Relaxed structures: SiGe

One point defect at a time was put into SiGe: Ge-on-Si antisite; H interstitial. The perfect cell has 32 atoms. Its lattice was held, and the atoms relaxed.

A neutral Ge-on-Si antisite in SiGe (F-43m), 32-atom cell, relaxed in PBEsol (GPAW):
{"group": "I-43m", "cell": {"a": 11.113}, "sites": [["Ge", "2a", 0, 0, 0], ["Ge", "8c", 0.1271, 0.1271, 0.1271], ["Ge", "24g", 0.1247, 0.1247, 0.625], ["Si", "6b", 0, 0, 0.5], ["Si", "24g", 0, 0.2505, 0.2505]]}

A neutral H interstitial in SiGe (F-43m), 32-atom cell, relaxed in PBEsol (GPAW):
{"group": "R3m", "cell": {"a": 15.716, "c": 9.624}, "sites": [["Ge", "3a", 0, 0, 0.4747], ["Ge", "9b", 0.0873, 0.1746, 0.1699], ["Ge", "9b", 0.165, 0.0825, 0.8339], ["Ge", "9b", 0.1669, 0.3338, 0.8327], ["Ge", "18c", 0.0845, 0.4174, 0.1712], ["H", "3a", 0, 0, 0.0273], ["Si", "3a", 0, 0, 0.1966], ["Si", "9b", 0.0838, 0.1676, 0.9195], ["Si", "9b", 0.1611, 0.0806, 0.5826], ["Si", "9b", 0.1672, 0.3344, 0.5827], ["Si", "18c", 0.082, 0.4147, 0.9217]]}
